Relaxed structures: Mo2SSe3

Shear strain was applied to Mo2SSe3 between [1-100] and [11-20]. The strain is the decrease of the right angle between them, in hundredths of a radian. Only the atoms relaxed in the strained cells.

Mo2SSe3 (P3m1), +1.5% shear strain between [1-100] and [11-20], relaxed in PBE+D3(BJ) (GPAW):
6
Lattice="2.8201 1.6422 0 -2.7958 1.6001 0 0 0 12.5415" pbc="T T T"
S -0.924 1.607 1.524
Mo 0.948 1.626 3.044
Se -0.924 1.607 4.743
Se 0.948 1.636 7.752
Mo -0.924 1.615 9.437
Se 0.948 1.635 11.124

Mo2SSe3 (P3m1), +3% shear strain between [1-100] and [11-20], relaxed in PBE+D3(BJ) (GPAW):
6
Lattice="2.8322 1.6633 0 -2.7836 1.579 0 0 0 12.5415" pbc="T T T"
S -0.911 1.592 1.524
Mo 0.96 1.632 3.044
Se -0.911 1.593 4.743
Se 0.96 1.65 7.752
Mo -0.912 1.61 9.437
Se 0.96 1.65 11.124

Mo2SSe3 (P3m1), +4.5% shear strain between [1-100] and [11-20], relaxed in PBE+D3(BJ) (GPAW):
6
Lattice="2.8444 1.6843 0 -2.7714 1.558 0 0 0 12.5415" pbc="T T T"
S -0.898 1.576 1.524
Mo 0.973 1.635 3.044
Se -0.898 1.577 4.743
Se 0.971 1.667 7.753
Mo -0.901 1.606 9.437
Se 0.971 1.666 11.124
